Trigonal BaZrS2 from first principles

BaZrS2 was derived from SrZrS2 (R-3m; itself made from DyS by substitution) by replacing Sr by Ba.

Method
Structure relaxed by PBE in the program GPAW. Relaxed separately: the machine-learned potential PET-MAD-S 1.6.

Computing times, on virtual CPUs of a shared server
Method | k-points | One run
PBE (GPAW) | 10×10×10 | 2.2 min on 8 CPUs
LAK (VASP) | 10×10×10 | not given
PET-MAD-S 1.6 | n/a | under 1 s on 1 CPU
One run is the wall time to compute the 4-atom cell from scratch, at fixed geometry with those k-points, plus any analysis of its bands, orbitals and charges, which differs between methods.

A machine-learned potential finds that this structure, once disturbed, distorts and gains at least 16 meV per atom. The density of states is a broadened average over interpolated bands, and can be 20% or more from the value at the Fermi level itself. The formation energy's elemental references include the S8 molecule. The Fermi velocity is from interpolated bands, which at times puts it 10 to 20% too low.

Properties
Property | PBE | PET-MAD-S 1.6
Formation energy (eV/atom) | −1.669 | −1.960
Volume per atom (Å³) | 23.48 | 23.44
Bulk modulus (GPa) | n/a | 84
Density of states at E_F (states/eV per atom) | 0.51 | n/a
Mean Fermi velocity (10⁵ m/s) | 3.9 | n/a

It has no band gap in PBE, and the states at the Fermi level are mainly Zr d.

Stability
At 0 K, PET-MAD-S 1.6 finds it unstable, with imaginary vibration in a supercell of 16 atoms (down to 106i cm⁻¹).

Structure
The crystal is trigonal (R-3m). Its primitive cell in extended XYZ format, in Å:
4
Lattice="1.9696 3.4114 0 -1.9696 3.4114 0 0 -2.2743 6.9877" pbc="T T T"
S 0 4.549 2.102
S 0 0 4.886
Ba 0 0 0
Zr 0 2.274 3.494